Relaxed structures: GeAs2Te4

In GeAs2Te4, one Ge atom in 4 was replaced by V, W or Ir. All runs used one cell of 28 atoms, in which the atoms and the lattice relaxed.

V substituting for Ge in GeAs2Te4 (R-3m), 1 in 4, spin-polarized, relaxed in r2SCAN+rVV10:
{"group": "R-3m", "cell": {"a": 8.165, "c": 40.126}, "sites": [["As", "6c", 0, 0, 0.4259], ["As", "18h", 0.0032, 0.5016, 0.5788], ["Ge", "9e", 0, 0.5, 0], ["Te", "6c", 0, 0, 0.1272], ["Te", "6c", 0, 0, 0.2905], ["Te", "18h", 0.0007, 0.5004, 0.1278], ["Te", "18h", 0.011, 0.5055, 0.7081], ["V", "3a", 0, 0, 0]]}

V substituting for Ge in GeAs2Te4 (R-3m), 1 in 4, spin-polarized, relaxed in rVV10:
{"group": "R-3m", "cell": {"a": 8.389, "c": 39.969}, "sites": [["As", "6c", 0, 0, 0.4282], ["As", "18h", 0.0031, 0.5016, 0.5764], ["Ge", "9e", 0, 0.5, 0], ["Te", "6c", 0, 0, 0.1305], ["Te", "6c", 0, 0, 0.289], ["Te", "18h", 0.0017, 0.5008, 0.1306], ["Te", "18h", 0.0164, 0.5082, 0.7087], ["V", "3a", 0, 0, 0]]}

W substituting for Ge in GeAs2Te4 (R-3m), 1 in 4, spin-polarized, relaxed in r2SCAN+rVV10:
{"group": "R-3m", "cell": {"a": 8.199, "c": 39.91}, "sites": [["As", "6c", 0, 0, 0.4311], ["As", "18h", 0.0024, 0.5012, 0.5788], ["Ge", "9e", 0, 0.5, 0], ["Te", "6c", 0, 0, 0.1266], ["Te", "6c", 0, 0, 0.2907], ["Te", "18h", 0.0023, 0.5012, 0.8706], ["Te", "18h", 0.0153, 0.5077, 0.7075], ["W", "3a", 0, 0, 0]]}

W substituting for Ge in GeAs2Te4 (R-3m), 1 in 4, spin-polarized, relaxed in rVV10:
{"group": "R-3m", "cell": {"a": 8.454, "c": 39.707}, "sites": [["As", "6c", 0, 0, 0.4318], ["As", "18h", 0.0005, 0.5002, 0.5757], ["Ge", "9e", 0, 0.5, 0], ["Te", "6c", 0, 0, 0.1304], ["Te", "6c", 0, 0, 0.2889], ["Te", "18h", 0.0013, 0.5007, 0.8688], ["Te", "18h", 0.0202, 0.5101, 0.708], ["W", "3a", 0, 0, 0]]}

Ir substituting for Ge in GeAs2Te4 (R-3m), 1 in 4, relaxed in r2SCAN+rVV10:
{"group": "R-3m", "cell": {"a": 8.152, "c": 39.946}, "sites": [["As", "6c", 0, 0, 0.4292], ["As", "18h", 0.0029, 0.5014, 0.5794], ["Ge", "9e", 0, 0.5, 0], ["Ir", "3a", 0, 0, 0], ["Te", "6c", 0, 0, 0.1268], ["Te", "6c", 0, 0, 0.2909], ["Te", "18h", 0.0021, 0.5011, 0.8714], ["Te", "18h", 0.0237, 0.5118, 0.706]]}

Ir substituting for Ge in GeAs2Te4 (R-3m), 1 in 4, relaxed in rVV10:
{"group": "R-3m", "cell": {"a": 8.375, "c": 39.914}, "sites": [["As", "6c", 0, 0, 0.4291], ["As", "18h", 0.0022, 0.5011, 0.5766], ["Ge", "9e", 0, 0.5, 0], ["Ir", "3a", 0, 0, 0], ["Te", "6c", 0, 0, 0.1308], ["Te", "6c", 0, 0, 0.2892], ["Te", "18h", 0.0002, 0.5001, 0.8693], ["Te", "18h", 0.0259, 0.5129, 0.707]]}
